Relaxed structures: Os2B3

Films of Os2B3 with (10-10) faces were cut to different thicknesses. Each has the bulk's composition, and bare surfaces. The in-plane lattice was held at the bulk's, and all atoms relaxed.

Os2B3 (P63/mmc), relaxed in BEEF-vdW (VASP):
{"group": "P6_3/mmc", "cell": {"a": 2.942, "c": 12.96}, "sites": [["B", "2c", "1/3", "2/3", 0.25], ["B", "4f", "1/3", "2/3", 0.0304], ["Os", "4f", "1/3", "2/3", 0.6398]]}

The (10-10) surface of Os2B3 (P63/mmc), 5.1 Å film, relaxed in r2SCAN (our DFT code):
20
Lattice="2.928 0 0 0 12.8778 0 0 0 16.3668" pbc="T T F"
Os 1.464 1.752 6.621
Os 1.464 4.687 6.621
B 1.464 6.83 6.569
B 1.464 9.658 6.632
B 1.464 12.486 6.569
B 0 3.219 7.174
B 0 0.338 7.256
B 0 6.101 7.256
Os 0 8.259 7.346
Os 0 11.058 7.346
Os 0 1.82 9.021
Os 0 4.619 9.021
B 0 6.777 9.111
B 0 12.54 9.111
B 0 9.658 9.192
B 1.464 3.219 9.735
Os 1.464 8.191 9.746
Os 1.464 11.126 9.746
B 1.464 0.392 9.798
B 1.464 6.047 9.798

The (10-10) surface of Os2B3 (P63/mmc), 5.1 Å film, relaxed in PBEsol (our DFT code):
20
Lattice="2.9157 0 0 0 12.8621 0 0 0 16.3668" pbc="T T F"
Os 1.458 1.752 6.633
Os 1.458 4.679 6.633
B 1.458 6.818 6.568
B 1.458 9.647 6.625
B 1.458 12.475 6.568
B 0 3.216 7.201
B 0 0.339 7.272
B 0 6.092 7.272
Os 0 8.25 7.346
Os 0 11.043 7.346
Os 0 1.819 9.021
Os 0 4.612 9.021
B 0 6.77 9.095
B 0 12.523 9.095
B 0 9.647 9.165
B 1.458 3.216 9.742
Os 1.458 8.183 9.734
Os 1.458 11.11 9.734
B 1.458 0.387 9.798
B 1.458 6.044 9.798

The (10-10) surface of Os2B3 (P63/mmc), 5.1 Å film, relaxed in BEEF-vdW (VASP):
20
Lattice="2.9417 0 0 0 12.9594 0 0 0 16.3668" pbc="T T F"
Os 1.471 1.762 6.61
Os 1.471 4.718 6.61
B 1.471 6.863 6.563
B 1.471 9.72 6.615
B 1.471 12.576 6.563
B 0 3.24 7.186
B 0 0.339 7.262
B 0 6.141 7.262
Os 0 8.313 7.332
Os 0 11.126 7.332
Os 0 1.833 9.035
Os 0 4.647 9.035
B 0 6.819 9.105
B 0 12.62 9.105
B 0 9.72 9.181
B 1.471 0.383 9.803
B 1.471 3.24 9.751
B 1.471 6.096 9.803
Os 1.471 8.242 9.757
Os 1.471 11.197 9.757

The (10-10) surface of Os2B3 (P63/mmc), 7.6 Å film, relaxed in r2SCAN (our DFT code):
30
Lattice="2.928 0 0 0 12.8778 0 0 0 18.8918" pbc="T T F"
Os 1.464 1.758 6.63
Os 1.464 4.681 6.63
B 1.464 6.824 6.56
B 1.464 9.658 6.647
B 1.464 12.492 6.56
B 0 0.336 7.249
B 0 3.219 7.19
B 0 6.102 7.249
Os 0 8.262 7.356
Os 0 11.055 7.356
Os 0 1.79 9.013
Os 0 4.649 9.013
B 0 6.827 9.025
B 0 12.49 9.025
B 0 9.658 9.08
B 1.464 3.219 9.812
B 1.464 0.388 9.867
B 1.464 6.051 9.867
Os 1.464 8.229 9.879
Os 1.464 11.088 9.879
Os 1.464 1.823 11.536
Os 1.464 4.616 11.536
B 1.464 6.775 11.642
B 1.464 12.541 11.642
B 1.464 9.658 11.702
B 0 3.219 12.245
B 0 0.385 12.332
B 0 6.053 12.332
Os 0 8.197 12.261
Os 0 11.119 12.261

The (10-10) surface of Os2B3 (P63/mmc), 7.6 Å film, relaxed in PBEsol (our DFT code):
30
Lattice="2.9157 0 0 0 12.8621 0 0 0 18.8918" pbc="T T F"
Os 1.458 1.761 6.644
Os 1.458 4.671 6.644
B 1.458 6.813 6.569
B 1.458 12.481 6.569
B 1.458 9.647 6.651
B 0 3.216 7.218
B 0 0.339 7.268
B 0 6.092 7.268
Os 0 8.252 7.363
Os 0 11.041 7.363
Os 0 1.789 9.018
Os 0 4.642 9.018
B 0 6.818 9.026
B 0 12.475 9.026
B 0 9.647 9.076
B 1.458 3.216 9.816
B 1.458 0.387 9.866
B 1.458 6.044 9.866
Os 1.458 8.22 9.874
Os 1.458 11.073 9.874
Os 1.458 1.821 11.529
Os 1.458 4.61 11.529
B 1.458 6.77 11.623
B 1.458 12.523 11.623
B 1.458 9.647 11.674
B 0 3.216 12.241
Os 0 8.192 12.248
Os 0 11.102 12.248
B 0 0.381 12.323
B 0 6.05 12.323

The (10-10) surface of Os2B3 (P63/mmc), 7.6 Å film, relaxed in BEEF-vdW (VASP):
30
Lattice="2.9417 0 0 0 12.9594 0 0 0 18.8918" pbc="T T F"
B 1.471 6.858 6.55
B 1.471 12.581 6.55
Os 1.471 1.769 6.61
Os 1.471 4.711 6.61
B 1.471 9.72 6.63
B 0 0.337 7.248
B 0 3.24 7.188
B 0 6.142 7.248
Os 0 8.314 7.341
Os 0 11.125 7.341
Os 0 1.803 9.015
Os 0 4.677 9.015
B 0 6.865 9.023
B 0 12.575 9.023
B 0 9.72 9.074
B 1.471 3.24 9.818
B 1.471 0.385 9.869
B 1.471 6.095 9.869
Os 1.471 8.283 9.877
Os 1.471 11.156 9.877
Os 1.471 1.834 11.551
Os 1.471 4.645 11.551
B 1.471 6.817 11.644
B 1.471 12.622 11.644
B 1.471 9.72 11.704
B 0 0.378 12.342
B 0 3.24 12.262
B 0 6.102 12.342
Os 0 8.249 12.282
Os 0 11.19 12.282

The (10-10) surface of Os2B3 (P63/mmc), 10.1 Å film, relaxed in r2SCAN (our DFT code):
40
Lattice="2.928 0 0 0 12.8778 0 0 0 21.4169" pbc="T T F"
Os 1.464 1.763 6.639
Os 1.464 4.676 6.639
B 1.464 6.823 6.555
B 1.464 9.658 6.629
B 1.464 12.494 6.555
B 0 0.337 7.238
B 0 3.219 7.219
B 0 6.102 7.238
Os 0 8.263 7.344
Os 0 11.053 7.344
Os 0 1.788 9.024
Os 0 4.651 9.024
B 0 6.836 9.014
B 0 12.48 9.014
B 0 9.658 9.063
B 1.464 3.219 9.836
B 1.464 0.382 9.857
B 1.464 6.057 9.857
Os 1.464 8.242 9.891
Os 1.464 11.075 9.891
Os 1.464 1.803 11.526
Os 1.464 4.636 11.526
B 1.464 6.821 11.56
B 1.464 9.658 11.581
B 1.464 12.496 11.56
B 0 0.397 12.403
B 0 3.219 12.354
B 0 6.042 12.403
Os 0 8.227 12.392
Os 0 11.089 12.392
Os 0 1.824 14.073
Os 0 4.615 14.073
B 0 6.776 14.179
B 0 9.658 14.198
B 0 12.541 14.179
B 1.464 3.219 14.788
Os 1.464 8.202 14.778
Os 1.464 11.115 14.778
B 1.464 0.384 14.862
B 1.464 6.055 14.862

The (10-10) surface of Os2B3 (P63/mmc), 10.1 Å film, relaxed in PBEsol (our DFT code):
40
Lattice="2.9157 0 0 0 12.8621 0 0 0 21.4169" pbc="T T F"
B 1.458 6.813 6.569
B 1.458 9.647 6.639
B 1.458 12.481 6.569
Os 1.458 1.763 6.656
Os 1.458 4.668 6.656
B 0 3.216 7.248
B 0 0.339 7.264
B 0 6.092 7.264
Os 0 8.254 7.358
Os 0 11.039 7.358
Os 0 1.788 9.033
Os 0 4.643 9.033
B 0 6.827 9.021
B 0 12.466 9.021
B 0 9.647 9.067
B 1.458 3.216 9.842
B 1.458 0.382 9.862
B 1.458 6.049 9.862
Os 1.458 8.232 9.892
Os 1.458 11.061 9.892
Os 1.458 1.801 11.525
Os 1.458 4.63 11.525
B 1.458 6.813 11.555
B 1.458 9.647 11.575
B 1.458 12.48 11.555
B 0 3.216 12.35
B 0 0.396 12.396
B 0 6.035 12.396
Os 0 8.219 12.384
Os 0 11.074 12.384
Os 0 1.823 14.059
Os 0 4.608 14.059
B 0 6.77 14.153
B 0 9.647 14.169
B 0 12.523 14.153
B 1.458 0.381 14.848
B 1.458 3.216 14.778
B 1.458 6.05 14.848
Os 1.458 8.194 14.761
Os 1.458 11.099 14.761

The (10-10) surface of Os2B3 (P63/mmc), 10.1 Å film, relaxed in BEEF-vdW (VASP):
40
Lattice="2.9417 0 0 0 12.9594 0 0 0 21.4169" pbc="T T F"
B 1.471 6.856 6.54
B 1.471 12.583 6.54
Os 1.471 1.773 6.613
Os 1.471 4.706 6.613
B 1.471 9.72 6.607
B 0 0.338 7.232
B 0 3.24 7.212
B 0 6.142 7.232
Os 0 8.316 7.325
Os 0 11.123 7.325
Os 0 1.802 9.02
Os 0 4.678 9.02
B 0 6.872 9.006
B 0 12.567 9.006
B 0 9.72 9.052
B 1.471 3.24 9.833
B 1.471 0.379 9.854
B 1.471 6.101 9.854
Os 1.471 8.294 9.885
Os 1.471 11.145 9.885
Os 1.471 1.814 11.532
Os 1.471 4.665 11.532
B 1.471 6.858 11.563
B 1.471 9.72 11.584
B 1.471 12.581 11.563
B 0 0.392 12.411
B 0 3.24 12.365
B 0 6.087 12.411
Os 0 8.281 12.397
Os 0 11.158 12.397
Os 0 1.836 14.092
Os 0 4.643 14.092
B 0 6.818 14.185
B 0 9.72 14.205
B 0 12.621 14.185
B 1.471 3.24 14.81
Os 1.471 8.253 14.804
Os 1.471 11.186 14.804
B 1.471 0.376 14.877
B 1.471 6.103 14.877
